Relaxed structures: GeS

In a sheet of GeS, a fraction x of the S atoms was replaced by Te. Every composition used one cell of 8 atoms with 4 of these sites, and the atoms and the in-plane lattice relaxed.

A sheet of Ge4TeS3, relaxed in PBE (VASP):
8
Lattice="-3.8223 4.5252 0 -3.8223 -4.5252 0 0 0 15.6606" pbc="T T F"
Ge -4.778 -0.576 6.498
Ge -0.956 -0.649 6.612
S -2.908 -2.231 6.669
S -2.825 2.294 6.669
S -4.778 0.131 8.825
Ge -2.741 -2.725 9.016
Ge -2.992 1.8 9.016
Te -0.956 -0.148 9.339

A sheet of Ge2TeS, relaxed in PBE (VASP):
8
Lattice="-4.0483 4.3542 0 -4.0925 -4.3869 0 0 0 15.7573" pbc="T T F"
Te -3.004 2 6.3
Ge -4.91 -0.449 6.639
Ge -1.226 -0.489 6.73
S -3.077 -2.128 6.77
S -5.101 0.049 8.988
Ge -3.251 1.688 9.027
Ge -2.886 -2.626 9.118
Te -0.979 -0.177 9.457

A sheet of Ge4Te3S, relaxed in PBE (VASP):
8
Lattice="-4.1788 4.3648 0 -4.1788 -4.3648 0 0 0 15.8539" pbc="T T F"
Te -3.134 -2.379 6.31
Ge -5.453 -0.501 6.69
Ge -0.815 -0.501 6.69
S -3.134 2.223 6.757
Ge -3.134 -2.547 9.039
Ge -3.134 1.877 9.129
Te -5.209 -0.1 9.4
Te -1.059 -0.1 9.4
